Relaxed structures: MgZn3O4

In MgZn3O4, every Mg atom was replaced by Ca or Cd. Each began in the structure of MgZn3O4, and the atoms and the lattice relaxed within its symmetry.

CaZn3O4 (R-3m), relaxed in PBEsol (VASP):
{"group": "R-3m", "cell": {"a": 3.132, "c": 29.938}, "sites": [["Ca", "3a", 0, 0, 0], ["O", "6c", 0, 0, 0.1267], ["O", "6c", 0, 0, 0.3804], ["Zn", "3b", 0, 0, 0.5], ["Zn", "6c", 0, 0, 0.2466]]}

CdZn3O4 (R-3m), held on the lattice of MgZn3O4, relaxed in r2SCAN (VASP):
{"group": "R-3m", "cell": {"a": 3.012, "c": 29.47}, "sites": [["Cd", "3a", 0, 0, 0], ["O", "6c", 0, 0, 0.1273], ["O", "6c", 0, 0, 0.3826], ["Zn", "3b", 0, 0, 0.5], ["Zn", "6c", 0, 0, 0.2455]]}

CdZn3O4 (R-3m), held on the lattice of MgZn3O4, relaxed in PBEsol (VASP):
{"group": "R-3m", "cell": {"a": 3.014, "c": 29.438}, "sites": [["Cd", "3a", 0, 0, 0], ["O", "6c", 0, 0, 0.1273], ["O", "6c", 0, 0, 0.3827], ["Zn", "3b", 0, 0, 0.5], ["Zn", "6c", 0, 0, 0.2456]]}
